Relaxed structures: In2PAs

In In2PAs, every In atom was replaced by Al or Ga. Each began in the structure of In2PAs, and the atoms and the lattice relaxed within its symmetry.

In2PAs (P-4m2), relaxed in PBEsol+D3(BJ) (GPAW):
{"group": "P-4m2", "cell": {"a": 4.185, "c": 5.915}, "sites": [["As", "1a", 0, 0, 0], ["In", "2g", 0, 0.5, 0.2584], ["P", "1c", 0.5, 0.5, 0.5]]}

In2PAs (P-4m2), relaxed in LAK (VASP):
{"group": "P-4m2", "cell": {"a": 4.308, "c": 6.085}, "sites": [["As", "1a", 0, 0, 0], ["In", "2g", 0, 0.5, 0.2582], ["P", "1c", 0.5, 0.5, 0.5]]}

In2PAs (P-4m2), relaxed in rev-vdW-DF2 (CP2K):
{"group": "P-4m2", "cell": {"a": 4.291, "c": 6.07}, "sites": [["As", "1a", 0, 0, 0], ["In", "2g", 0, 0.5, 0.2586], ["P", "1c", 0.5, 0.5, 0.5]]}

Al2PAs (P-4m2), relaxed in PBEsol+D3(BJ) (GPAW):
{"group": "P-4m2", "cell": {"a": 3.913, "c": 5.53}, "sites": [["Al", "2g", 0, 0.5, 0.2588], ["As", "1a", 0, 0, 0], ["P", "1c", 0.5, 0.5, 0.5]]}

Al2PAs (P-4m2), relaxed in rev-vdW-DF2 (CP2K):
{"group": "P-4m2", "cell": {"a": 3.964, "c": 5.605}, "sites": [["Al", "2g", 0, 0.5, 0.2591], ["As", "1a", 0, 0, 0], ["P", "1c", 0.5, 0.5, 0.5]]}

Ga2PAs (P-4m2), relaxed in LAK (VASP):
{"group": "P-4m2", "cell": {"a": 3.978, "c": 5.659}, "sites": [["As", "1a", 0, 0, 0], ["Ga", "2g", 0, 0.5, 0.2588], ["P", "1c", 0.5, 0.5, 0.5]]}

Ga2PAs (P-4m2), relaxed in rev-vdW-DF2 (CP2K):
{"group": "P-4m2", "cell": {"a": 3.976, "c": 5.606}, "sites": [["As", "1a", 0, 0, 0], ["Ga", "2g", 0, 0.5, 0.2603], ["P", "1c", 0.5, 0.5, 0.5]]}

Ga2PAs (P-4m2), held on the lattice of In2PAs, relaxed in r2SCAN (VASP):
{"group": "P-4m2", "cell": {"a": 4.247, "c": 6.005}, "sites": [["As", "1a", 0, 0, 0], ["Ga", "2g", 0, 0.5, 0.2578], ["P", "1c", 0.5, 0.5, 0.5]]}

Ga2PAs (P-4m2), held on the lattice of In2PAs, relaxed in PBEsol+D3(BJ) (GPAW):
{"group": "P-4m2", "cell": {"a": 4.185, "c": 5.915}, "sites": [["As", "1a", 0, 0, 0], ["Ga", "2g", 0, 0.5, 0.2578], ["P", "1c", 0.5, 0.5, 0.5]]}

Ga2PAs (P-4m2), held on the lattice of In2PAs, relaxed in LAK (VASP):
{"group": "P-4m2", "cell": {"a": 4.308, "c": 6.085}, "sites": [["As", "1a", 0, 0, 0], ["Ga", "2g", 0, 0.5, 0.2582], ["P", "1c", 0.5, 0.5, 0.5]]}

Ga2PAs (P-4m2), held on the lattice of In2PAs, relaxed in rev-vdW-DF2 (CP2K):
{"group": "P-4m2", "cell": {"a": 4.29, "c": 6.07}, "sites": [["As", "1a", 0, 0, 0], ["Ga", "2g", 0, 0.5, 0.2597], ["P", "1c", 0.5, 0.5, 0.5]]}
